Relaxed structures: In6PAs2Sb3

In In6PAs2Sb3, every As atom was replaced by N or Bi. Each began in the structure of In6PAs2Sb3, and the atoms and the lattice relaxed within its symmetry.

In6PAs2Sb3 (Cm), relaxed in r2SCAN (our DFT code):
{"group": "Cm", "cell": {"a": 23.147, "b": 4.454, "c": 7.722, "beta": 109.47}, "sites": [["As", "2a", 0.2934, 0.5, 0.1232], ["As", "2a", 0.2953, 0, 0.6324], ["In", "2a", 0.1711, 0.5, 0.0023], ["In", "2a", 0.1753, 0, 0.5123], ["In", "2a", 0.3277, 0.5, 0.4921], ["In", "2a", 0.3355, 0, 0.0046], ["In", "2a", 0.4948, 0.5, 0.0134], ["In", "2a", 0.4959, 0, 0.4746], ["P", "2a", 0.4551, 0, 0.1201], ["Sb", "2a", 0.125, 0.5, 0.621], ["Sb", "2a", 0.1251, 0, 0.1309], ["Sb", "2a", 0.4559, 0.5, 0.6232]]}

In6PAs2Sb3 (Cm), relaxed in PBEsol (our DFT code):
{"group": "Cm", "cell": {"a": 23.034, "b": 4.431, "c": 7.682, "beta": 109.46}, "sites": [["As", "2a", 0.2933, 0.5, 0.1228], ["As", "2a", 0.2957, 0, 0.6329], ["In", "2a", 0.1709, 0.5, 0.002], ["In", "2a", 0.1756, 0, 0.513], ["In", "2a", 0.3277, 0.5, 0.4916], ["In", "2a", 0.3356, 0, 0.0049], ["In", "2a", 0.4947, 0.5, 0.0138], ["In", "2a", 0.4957, 0, 0.4739], ["P", "2a", 0.455, 0, 0.1196], ["Sb", "2a", 0.1247, 0.5, 0.6204], ["Sb", "2a", 0.125, 0, 0.1314], ["Sb", "2a", 0.456, 0.5, 0.6235]]}

In6PAs2Sb3 (Cm), relaxed in N12 (VASP):
{"group": "Cm", "cell": {"a": 23.028, "b": 4.427, "c": 7.681, "beta": 109.47}, "sites": [["As", "2a", 0.2933, 0.5, 0.1232], ["As", "2a", 0.2955, 0, 0.6326], ["In", "2a", 0.171, 0.5, 0.0021], ["In", "2a", 0.1755, 0, 0.5126], ["In", "2a", 0.3279, 0.5, 0.492], ["In", "2a", 0.3359, 0, 0.0051], ["In", "2a", 0.4944, 0.5, 0.0142], ["In", "2a", 0.4957, 0, 0.4732], ["P", "2a", 0.455, 0, 0.12], ["Sb", "2a", 0.1248, 0.5, 0.6206], ["Sb", "2a", 0.125, 0, 0.1313], ["Sb", "2a", 0.456, 0.5, 0.6232]]}

In6PAs2Sb3 (Cm), relaxed in HSE06 (our DFT code):
{"group": "Cm", "cell": {"a": 23.128, "b": 4.449, "c": 7.714, "beta": 109.48}, "sites": [["As", "2a", 0.2934, 0.5, 0.1233], ["As", "2a", 0.2952, 0, 0.6322], ["In", "2a", 0.171, 0.5, 0.0023], ["In", "2a", 0.175, 0, 0.5119], ["In", "2a", 0.3279, 0.5, 0.4923], ["In", "2a", 0.3356, 0, 0.0047], ["In", "2a", 0.4948, 0.5, 0.0132], ["In", "2a", 0.496, 0, 0.4749], ["P", "2a", 0.4552, 0, 0.1202], ["Sb", "2a", 0.1249, 0.5, 0.6211], ["Sb", "2a", 0.125, 0, 0.1307], ["Sb", "2a", 0.456, 0.5, 0.6232]]}

In6PAs2Sb3 (Cm), relaxed in vdW-DF-cx (SIESTA):
{"group": "Cm", "cell": {"a": 23.256, "b": 4.475, "c": 7.758, "beta": 109.45}, "sites": [["As", "2a", 0.2932, 0.5, 0.1229], ["As", "2a", 0.2956, 0, 0.633], ["In", "2a", 0.1707, 0.5, 0.0016], ["In", "2a", 0.1753, 0, 0.5128], ["In", "2a", 0.3279, 0.5, 0.492], ["In", "2a", 0.3355, 0, 0.005], ["In", "2a", 0.4951, 0.5, 0.0134], ["In", "2a", 0.4957, 0, 0.4746], ["P", "2a", 0.4551, 0, 0.1196], ["Sb", "2a", 0.1246, 0.5, 0.6203], ["Sb", "2a", 0.1252, 0, 0.1314], ["Sb", "2a", 0.4561, 0.5, 0.6236]]}

In6PN2Sb3 (Cm), relaxed in PBEsol (our DFT code):
{"group": "Cm", "cell": {"a": 22.262, "b": 4.109, "c": 7.202, "beta": 108.72}, "sites": [["In", "2a", 0.003, 0.5, 0.4759], ["In", "2a", 0.0061, 0, 0.0252], ["In", "2a", 0.1804, 0.5, 0.3488], ["In", "2a", 0.1858, 0, 0.8536], ["In", "2a", 0.3056, 0.5, 0.1414], ["In", "2a", 0.307, 0, 0.6414], ["N", "2a", 0.2049, 0.5, 0.0409], ["N", "2a", 0.2056, 0, 0.5355], ["P", "2a", 0.0548, 0.5, 0.2171], ["Sb", "2a", 0.0535, 0, 0.7209], ["Sb", "2a", 0.3713, 0, 0.3713], ["Sb", "2a", 0.3721, 0.5, 0.8779]]}

In6PN2Sb3 (Cm), relaxed in N12 (VASP):
{"group": "Cm", "cell": {"a": 22.183, "b": 4.125, "c": 7.223, "beta": 108.86}, "sites": [["In", "2a", 0.1928, 0.5, 0.3588], ["In", "2a", 0.1938, 0, 0.8582], ["In", "2a", 0.3146, 0.5, 0.1452], ["In", "2a", 0.3206, 0, 0.6529], ["In", "2a", 0.4931, 0.5, 0.9735], ["In", "2a", 0.4962, 0, 0.5226], ["N", "2a", 0.2944, 0.5, 0.4661], ["N", "2a", 0.2947, 0, 0.9575], ["P", "2a", 0.4459, 0, 0.7831], ["Sb", "2a", 0.1282, 0, 0.1231], ["Sb", "2a", 0.1288, 0.5, 0.6293], ["Sb", "2a", 0.447, 0.5, 0.2797]]}

In6PN2Sb3 (Cm), relaxed in HSE06 (our DFT code):
{"group": "Cm", "cell": {"a": 22.22, "b": 4.138, "c": 7.256, "beta": 108.9}, "sites": [["In", "2a", 0.0033, 0.5, 0.4779], ["In", "2a", 0.0061, 0, 0.0247], ["In", "2a", 0.1798, 0.5, 0.348], ["In", "2a", 0.1851, 0, 0.8544], ["In", "2a", 0.3068, 0.5, 0.1422], ["In", "2a", 0.3079, 0, 0.6412], ["N", "2a", 0.2057, 0.5, 0.0421], ["N", "2a", 0.2062, 0, 0.5356], ["P", "2a", 0.0541, 0.5, 0.2171], ["Sb", "2a", 0.0528, 0, 0.72], ["Sb", "2a", 0.3708, 0, 0.3704], ["Sb", "2a", 0.3714, 0.5, 0.8763]]}

In6PN2Sb3 (Cm), relaxed in vdW-DF-cx (SIESTA):
{"group": "Cm", "cell": {"a": 22.474, "b": 4.174, "c": 7.282, "beta": 108.83}, "sites": [["In", "2a", 0.1925, 0.5, 0.3584], ["In", "2a", 0.194, 0, 0.8581], ["In", "2a", 0.3143, 0.5, 0.1476], ["In", "2a", 0.3196, 0, 0.651], ["In", "2a", 0.494, 0.5, 0.9752], ["In", "2a", 0.4966, 0, 0.5223], ["N", "2a", 0.2945, 0.5, 0.4631], ["N", "2a", 0.2953, 0, 0.9594], ["P", "2a", 0.4456, 0, 0.7833], ["Sb", "2a", 0.1281, 0, 0.123], ["Sb", "2a", 0.1288, 0.5, 0.6293], ["Sb", "2a", 0.4467, 0.5, 0.2794]]}

In6PBi2Sb3 (Cm), relaxed in PBEsol (our DFT code):
{"group": "Cm", "cell": {"a": 23.822, "b": 4.58, "c": 7.921, "beta": 109.37}, "sites": [["Bi", "2a", 0.2912, 0.5, 0.1148], ["Bi", "2a", 0.2946, 0, 0.6352], ["In", "2a", 0.1609, 0.5, 0.9918], ["In", "2a", 0.167, 0, 0.5056], ["In", "2a", 0.3352, 0.5, 0.4955], ["In", "2a", 0.3471, 0, 0.0187], ["In", "2a", 0.495, 0.5, 0.0134], ["In", "2a", 0.4953, 0, 0.476], ["P", "2a", 0.4613, 0, 0.1274], ["Sb", "2a", 0.1208, 0.5, 0.6162], ["Sb", "2a", 0.1219, 0, 0.1287], ["Sb", "2a", 0.4597, 0.5, 0.6268]]}

In6PBi2Sb3 (Cm), relaxed in N12 (VASP):
{"group": "Cm", "cell": {"a": 23.918, "b": 4.591, "c": 7.944, "beta": 109.37}, "sites": [["Bi", "2a", 0.2916, 0.5, 0.1154], ["Bi", "2a", 0.2942, 0, 0.6352], ["In", "2a", 0.1606, 0.5, 0.9914], ["In", "2a", 0.1661, 0, 0.5046], ["In", "2a", 0.3357, 0.5, 0.4967], ["In", "2a", 0.3482, 0, 0.0195], ["In", "2a", 0.495, 0.5, 0.014], ["In", "2a", 0.4952, 0, 0.4749], ["P", "2a", 0.4616, 0, 0.128], ["Sb", "2a", 0.1205, 0.5, 0.6161], ["Sb", "2a", 0.1216, 0, 0.128], ["Sb", "2a", 0.4597, 0.5, 0.6262]]}

In6PBi2Sb3 (Cm), relaxed in HSE06 (our DFT code):
{"group": "Cm", "cell": {"a": 23.92, "b": 4.596, "c": 7.959, "beta": 109.4}, "sites": [["Bi", "2a", 0.2919, 0.5, 0.1174], ["Bi", "2a", 0.2942, 0, 0.6345], ["In", "2a", 0.1618, 0.5, 0.9925], ["In", "2a", 0.1667, 0, 0.5048], ["In", "2a", 0.3348, 0.5, 0.4968], ["In", "2a", 0.3461, 0, 0.0169], ["In", "2a", 0.4956, 0.5, 0.0126], ["In", "2a", 0.4957, 0, 0.4766], ["P", "2a", 0.4607, 0, 0.127], ["Sb", "2a", 0.1212, 0.5, 0.617], ["Sb", "2a", 0.1222, 0, 0.1281], ["Sb", "2a", 0.4592, 0.5, 0.6257]]}

In6PBi2Sb3 (Cm), relaxed in vdW-DF-cx (SIESTA):
{"group": "Cm", "cell": {"a": 24.033, "b": 4.623, "c": 7.995, "beta": 109.38}, "sites": [["Bi", "2a", 0.2909, 0.5, 0.1144], ["Bi", "2a", 0.2949, 0, 0.6354], ["In", "2a", 0.1607, 0.5, 0.9916], ["In", "2a", 0.1674, 0, 0.5066], ["In", "2a", 0.335, 0.5, 0.4947], ["In", "2a", 0.3466, 0, 0.0186], ["In", "2a", 0.4953, 0.5, 0.0127], ["In", "2a", 0.4954, 0, 0.4766], ["P", "2a", 0.4614, 0, 0.1272], ["Sb", "2a", 0.1208, 0.5, 0.6161], ["Sb", "2a", 0.122, 0, 0.1295], ["Sb", "2a", 0.4596, 0.5, 0.6265]]}
